Relaxed structures: TiCu

A uniaxial stress strained TiCu along [110]. Positive strain is tensile. The atoms and the rest of the lattice relaxed, so that the only stress is the imposed one.

TiCu (P4/nmm), -1.5% uniaxial strain along [110], relaxed in r2SCAN (VASP):
{"group": "Cmme", "cell": {"a": 4.325, "b": 4.388, "c": 5.929}, "sites": [["Cu", "4g", 0, 0.25, 0.892], ["Ti", "4g", 0, 0.25, 0.3545]]}

TiCu (P4/nmm), -1.5% uniaxial strain along [110], relaxed in PBEsol (Quantum ESPRESSO) (doubtful):
{"group": "Cmme", "cell": {"a": 4.285, "b": 4.352, "c": 5.885}, "sites": [["Cu", "4g", 0, 0.25, 0.8906], ["Ti", "4g", 0, 0.25, 0.3551]]}

TiCu (P4/nmm), -0.75% uniaxial strain along [110], relaxed in r2SCAN (VASP):
{"group": "Cmme", "cell": {"a": 4.358, "b": 4.389, "c": 5.899}, "sites": [["Cu", "4g", 0, 0.25, 0.8918], ["Ti", "4g", 0, 0.25, 0.3544]]}

TiCu (P4/nmm), -0.75% uniaxial strain along [110], relaxed in PBEsol (Quantum ESPRESSO) (doubtful):
{"group": "Cmme", "cell": {"a": 4.318, "b": 4.352, "c": 5.855}, "sites": [["Cu", "4g", 0, 0.25, 0.8905], ["Ti", "4g", 0, 0.25, 0.3551]]}

TiCu (P4/nmm), +0.75% uniaxial strain along [110], relaxed in r2SCAN (VASP):
{"group": "Cmme", "cell": {"a": 4.391, "b": 4.424, "c": 5.848}, "sites": [["Cu", "4g", 0, 0.25, 0.109], ["Ti", "4g", 0, 0.25, 0.6458]]}

TiCu (P4/nmm), +1.5% uniaxial strain along [110], relaxed in r2SCAN (VASP) (doubtful):
{"group": "Cmme", "cell": {"a": 4.389, "b": 4.457, "c": 5.826}, "sites": [["Cu", "4g", 0, 0.25, 0.1095], ["Ti", "4g", 0, 0.25, 0.6459]]}

TiCu (P4/nmm), +1.5% uniaxial strain along [110], relaxed in PBEsol (Quantum ESPRESSO) (doubtful):
{"group": "Cmme", "cell": {"a": 4.35, "b": 4.416, "c": 5.78}, "sites": [["Cu", "4g", 0, 0.25, 0.1106], ["Ti", "4g", 0, 0.25, 0.6452]]}

TiCu (P4/nmm), +1.5% uniaxial strain along [110], other dimensions held, relaxed in r2SCAN (VASP):
{"group": "Cmme", "cell": {"a": 4.391, "b": 4.457, "c": 5.872}, "sites": [["Cu", "4g", 0, 0.25, 0.1092], ["Ti", "4g", 0, 0.25, 0.6459]]}

TiCu (P4/nmm), +1.5% uniaxial strain along [110], other dimensions held, relaxed in PBEsol (Quantum ESPRESSO) (doubtful):
{"group": "Cmme", "cell": {"a": 4.351, "b": 4.416, "c": 5.826}, "sites": [["Cu", "4g", 0, 0.25, 0.1101], ["Ti", "4g", 0, 0.25, 0.6452]]}
